Computed properties of Sn4S3Se5 (Cm)

This crystal was built from W4S3Se5 (Cm; itself made from WSe2 by substitution) by replacing W by Sn.

How was it computed?
VASP relaxed the cell in PBE+D3(BJ), with PBE PAW potentials (S, Se, Sn_d), a 450 eV cutoff, Gaussian smearing of 0.1 eV.

Computing times, on virtual CPUs of a shared server
Method | k-points | One run
PBE+D3(BJ) (VASP) | 9×5×9 | 3.2 min on 8 CPUs
One run is the wall time to compute the 12-atom cell from scratch, at fixed geometry with those k-points, plus any analysis of its bands, orbitals and charges, which differs between methods.

An atom moved by 1.1 Å as the cell relaxed, so its bonds may not be those that it was built with. The cell's proportions changed by 47% as it relaxed. The formation energy's elemental references include the S8 molecule.

Where are the atoms?
{"space_group": "Cm (No. 8)", "abc_angstrom": [24.113, 3.778, 6.527], "angles": [90, 95.77, 90], "sites": [["S", "2a", 0.4348, 0, 0.1513], ["S", "2a", 0.6866, 0, 0.5602], ["S", "2a", 0.5664, 0, 0.8507], ["Se", "2a", 0.3075, 0, 0.4392], ["Se", "2a", 0.9423, 0, 0.6535], ["Se", "2a", 0.1939, 0, 0.0635], ["Se", "2a", 0.8075, 0, 0.935], ["Se", "2a", 0.059, 0, 0.3454], ["Sn", "2a", 0.8742, 0, 0.2939], ["Sn", "2a", 0.1263, 0, 0.7046], ["Sn", "2a", 0.3751, 0, 0.7974], ["Sn", "2a", 0.6265, 0, 0.2054]]}

What does the calculation predict?
Property | PBE+D3(BJ)
Band gap (eV) | 0.54
Formation energy (eV/atom) | −0.418
Volume per atom (Å³) | 24.65

In PBE+D3(BJ) the gap is indirect; the valence edge is mainly Se p and S p; the conduction edge is mainly Sn s and Se p.